Relaxed structures: DyCuSn

Films of DyCuSn with (11-20) faces were cut to different thicknesses. Each has the bulk's composition, and bare surfaces. The in-plane lattice was held at the bulk's, and all atoms relaxed.

DyCuSn (P63mc), spin-polarized, relaxed in PBEsol:
{"group": "P6_3mc", "cell": {"a": 4.484, "c": 7.246}, "sites": [["Cu", "2b", "1/3", "2/3", 0.1811], ["Dy", "2a", 0, 0, 0.4961], ["Sn", "2b", "1/3", "2/3", 0.766]]}

DyCuSn (P63mc), spin-polarized, relaxed in r2SCAN:
{"group": "P6_3mc", "cell": {"a": 4.518, "c": 7.46}, "sites": [["Cu", "2b", "1/3", "2/3", 0.1817], ["Dy", "2a", 0, 0, 0.496], ["Sn", "2b", "1/3", "2/3", 0.7655]]}

The (11-20) surface of DyCuSn (P63mc), 4.5 Å film, spin-polarized, relaxed in PBEsol:
12
Lattice="7.2457 0 0 0 7.7665 0 0 0 15.2419" pbc="T T F"
Sn 1.639 1.298 6.381
Sn 5.262 6.469 6.381
Dy 0.047 3.896 6.61
Dy 3.67 3.871 6.61
Cu 5.971 1.229 6.664
Cu 2.349 6.538 6.664
Dy 0.047 0.013 8.632
Cu 2.349 2.654 8.578
Cu 5.971 5.112 8.578
Dy 3.67 7.754 8.632
Sn 5.262 2.585 8.861
Sn 1.639 5.181 8.861
